Relaxed structures: NiAl3

In NiAl3, one Ni atom in 8 was replaced by Mn or Pd. All runs used one cell of 32 atoms, in which the atoms and the lattice relaxed.

Mn substituting for Ni in NiAl3 (Pnma), 1 in 8, relaxed in r2SCAN:
32
Lattice="-6.6658 0 -4.7147 6.6794 0 -4.7331 0.0068 -7.2956 -4.7239" pbc="T T T"
Al -0.037 -5.472 -11.483
Al 1.172 -3.204 -10.028
Al -3.416 -5.472 -9.852
Al 3.267 -5.472 -9.837
Ni -0.852 -1.85 -9.738
Ni 0.889 -5.472 -9.205
Al 5.566 -6.864 -8.864
Al -1.118 -6.847 -8.851
Al -1.118 -4.096 -8.851
Al -4.473 -6.867 -7.678
Al -4.473 -4.077 -7.678
Al 2.18 -6.836 -7.639
Al 2.18 -4.108 -7.639
Al 0.073 -1.841 -7.478
Ni -2.46 -5.472 -7.353
Ni 4.203 -5.472 -7.375
Ni -4.201 -1.818 -6.82
Ni 2.471 -1.829 -6.829
Al -0.128 -5.472 -6.631
Al -2.195 -3.218 -6.499
Al 4.479 -3.229 -6.504
Al -2.194 -0.419 -6.495
Al 4.477 -0.43 -6.508
Al 1.14 -3.213 -5.307
Al -5.533 -0.435 -5.298
Al 1.165 -0.444 -5.304
Ni -0.859 -1.798 -5.014
Mn 0.911 -5.472 -4.463
Al -3.207 -1.872 -4.315
Al 3.466 -1.775 -4.325
Al -1.114 -4.08 -4.131
Al 0.066 -1.807 -2.754

Mn substituting for Ni in NiAl3 (Pnma), 1 in 8, relaxed in PBEsol:
32
Lattice="-6.6363 0 -4.7322 6.6612 0 -4.7667 0.0124 -7.3023 -4.7495" pbc="T T T"
Al -0.018 -5.477 -11.536
Al 1.178 -3.211 -10.1
Al -3.404 -5.477 -9.912
Al 3.271 -5.477 -9.903
Ni -0.836 -1.85 -9.788
Ni 0.893 -5.477 -9.254
Al -1.107 -6.859 -8.884
Al 5.556 -6.879 -8.904
Al -1.107 -4.094 -8.884
Al -4.452 -6.891 -7.722
Al 2.187 -6.857 -7.715
Al -4.452 -4.063 -7.722
Al 2.187 -4.097 -7.715
Al 0.082 -1.842 -7.524
Ni -2.448 -5.477 -7.391
Ni 4.192 -5.477 -7.424
Ni 2.475 -1.835 -6.866
Ni -4.173 -1.816 -6.849
Al -0.108 -5.477 -6.653
Al -2.177 -3.227 -6.516
Al 4.475 -3.243 -6.531
Al -2.173 -0.408 -6.514
Al 4.472 -0.424 -6.533
Al 1.147 -3.232 -5.356
Al 1.166 -0.441 -5.35
Al -5.501 -0.419 -5.339
Ni -0.848 -1.802 -5.038
Mn 0.905 -5.477 -4.463
Al -3.198 -1.861 -4.331
Al 3.451 -1.79 -4.348
Al -1.106 -4.074 -4.137
Al 0.069 -1.809 -2.774

Mn substituting for Ni in NiAl3 (Pnma), 1 in 8, relaxed in HSE06:
32
Lattice="-6.652 0 -4.7473 6.6699 0 -4.7718 0.0089 -7.2827 -4.7596" pbc="T T T"
Al -0.031 -5.462 -11.576
Al 1.174 -3.192 -10.122
Al -3.425 -5.462 -9.934
Al 3.265 -5.462 -9.929
Ni -0.847 -1.849 -9.801
Ni 0.895 -5.462 -9.297
Al 5.564 -6.855 -8.915
Al -1.112 -6.83 -8.896
Al -1.112 -4.094 -8.896
Al -4.464 -6.849 -7.749
Al 2.182 -6.828 -7.727
Al -4.464 -4.075 -7.749
Al 2.182 -4.096 -7.727
Al 0.074 -1.841 -7.541
Ni -2.445 -5.462 -7.383
Ni 4.19 -5.462 -7.425
Ni -4.191 -1.812 -6.882
Ni 2.47 -1.829 -6.894
Al -0.134 -5.462 -6.643
Al -2.188 -3.212 -6.532
Al 4.478 -3.234 -6.539
Al -2.183 -0.407 -6.526
Al 4.473 -0.43 -6.545
Al 1.14 -3.226 -5.366
Al -5.521 -0.415 -5.354
Al 1.165 -0.449 -5.363
Ni -0.855 -1.792 -5.042
Mn 0.908 -5.462 -4.499
Al -3.19 -1.866 -4.336
Al 3.471 -1.775 -4.348
Al -1.106 -4.069 -4.143
Al 0.066 -1.801 -2.781

Pd substituting for Ni in NiAl3 (Pnma), 1 in 8, relaxed in r2SCAN:
32
Lattice="-6.6487 0 -4.7974 6.6315 0 -4.774 -0.0086 -7.3307 -4.7857" pbc="T T T"
Al -0.107 -5.498 -11.532
Al 1.118 -3.262 -10.216
Al -3.312 -5.498 -9.959
Al 3.232 -5.498 -9.98
Ni -0.885 -1.847 -9.841
Ni 0.852 -5.498 -9.29
Al 5.408 -6.96 -8.905
Al -1.141 -6.923 -8.934
Al -1.141 -4.073 -8.934
Al -4.417 -6.941 -7.807
Al 2.186 -6.916 -7.816
Al -4.417 -4.055 -7.807
Al 2.186 -4.08 -7.816
Al 0.051 -1.82 -7.585
Ni -2.463 -5.498 -7.458
Ni 4.163 -5.498 -7.429
Al -0.084 -5.498 -6.864
Ni -4.187 -1.833 -6.919
Ni 2.453 -1.833 -6.908
Al -2.18 -3.244 -6.543
Al 4.43 -3.25 -6.511
Al -2.21 -0.415 -6.523
Al 4.46 -0.421 -6.531
Al 1.108 -3.179 -5.432
Al -5.532 -0.486 -5.443
Al 1.127 -0.403 -5.431
Ni -0.876 -1.819 -5.056
Pd 0.835 -5.498 -4.53
Al -3.272 -1.845 -4.397
Al 3.368 -1.82 -4.385
Al -1.224 -4.036 -4.131
Al 0.06 -1.845 -2.799

Pd substituting for Ni in NiAl3 (Pnma), 1 in 8, relaxed in PBEsol:
32
Lattice="-6.6398 0 -4.8052 6.6247 0 -4.7845 -0.0075 -7.3379 -4.7948" pbc="T T T"
Al -0.105 -5.503 -11.552
Al 1.123 -3.268 -10.236
Al -3.314 -5.503 -9.987
Al 3.228 -5.503 -10.005
Ni -0.878 -1.849 -9.864
Ni 0.848 -5.503 -9.304
Al 5.402 -6.969 -8.924
Al -1.142 -6.934 -8.948
Al -1.142 -4.073 -8.948
Al -4.416 -6.952 -7.823
Al 2.179 -6.926 -7.831
Al -4.416 -4.055 -7.823
Al 2.179 -4.081 -7.831
Al 0.056 -1.821 -7.605
Ni -2.465 -5.503 -7.477
Ni 4.157 -5.503 -7.45
Al -0.088 -5.503 -6.867
Ni -4.176 -1.834 -6.927
Ni 2.456 -1.835 -6.917
Al -2.171 -3.251 -6.554
Al 4.431 -3.257 -6.524
Al -2.201 -0.412 -6.535
Al 4.461 -0.418 -6.544
Al -5.52 -0.481 -5.454
Al 1.112 -3.188 -5.444
Al 1.131 -0.401 -5.442
Ni -0.87 -1.82 -5.069
Pd 0.832 -5.503 -4.532
Al -3.264 -1.844 -4.399
Al 3.368 -1.825 -4.388
Al -1.222 -4.038 -4.139
Al 0.064 -1.848 -2.811

Pd substituting for Ni in NiAl3 (Pnma), 1 in 8, relaxed in HSE06:
32
Lattice="-6.644 0 -4.8157 6.6313 0 -4.7984 -0.0063 -7.33 -4.807" pbc="T T T"
Al -0.096 -5.497 -11.581
Al 1.124 -3.263 -10.268
Al -3.31 -5.497 -10.016
Al 3.236 -5.497 -10.036
Ni -0.881 -1.846 -9.881
Ni 0.855 -5.497 -9.334
Al -1.141 -6.924 -8.965
Al -1.141 -4.071 -8.965
Al 5.411 -6.959 -8.94
Al 2.185 -6.916 -7.858
Al 2.185 -4.079 -7.858
Al -4.415 -6.944 -7.845
Al -4.415 -4.051 -7.845
Al 0.054 -1.82 -7.629
Ni -2.46 -5.497 -7.487
Ni 4.167 -5.497 -7.462
Ni -4.183 -1.832 -6.951
Al -0.083 -5.497 -6.883
Ni 2.454 -1.833 -6.943
Al -2.172 -3.247 -6.563
Al 4.466 -0.418 -6.554
Al 4.435 -3.252 -6.537
Al -2.202 -0.413 -6.545
Al 1.112 -3.182 -5.465
Al -5.526 -0.483 -5.474
Al 1.13 -0.402 -5.461
Ni -0.875 -1.819 -5.074
Pd 0.839 -5.497 -4.551
Al -3.269 -1.843 -4.406
Al 3.369 -1.822 -4.397
Al -1.22 -4.036 -4.142
Al 0.061 -1.845 -2.822
